Relaxed structures: MoN

Biaxial strain was applied to MoN in the (0001) plane. Positive strain is tensile. The atoms and the rest of the lattice relaxed, so that the only stress is the imposed one.

MoN (P63/mmc), -0.5% biaxial strain in the (0001) plane, relaxed in PBEsol (VASP):
{"group": "P6_3/mmc", "cell": {"a": 2.817, "c": 5.663}, "sites": [["Mo", "2a", 0, 0, 0], ["N", "2d", "1/3", "2/3", 0.75]]}

MoN (P63/mmc), +0.5% biaxial strain in the (0001) plane, relaxed in PBEsol (VASP):
{"group": "P6_3/mmc", "cell": {"a": 2.845, "c": 5.629}, "sites": [["Mo", "2a", 0, 0, 0], ["N", "2d", "1/3", "2/3", 0.75]]}

MoN (P63/mmc), +1% biaxial strain in the (0001) plane, relaxed in PBEsol (VASP):
{"group": "P6_3/mmc", "cell": {"a": 2.859, "c": 5.612}, "sites": [["Mo", "2a", 0, 0, 0], ["N", "2d", "1/3", "2/3", 0.75]]}

MoN (P63/mmc), +1% biaxial strain in the (0001) plane, other dimensions held, relaxed in PBEsol (VASP):
{"group": "P6_3/mmc", "cell": {"a": 2.859, "c": 5.646}, "sites": [["Mo", "2a", 0, 0, 0], ["N", "2d", "1/3", "2/3", 0.75]]}
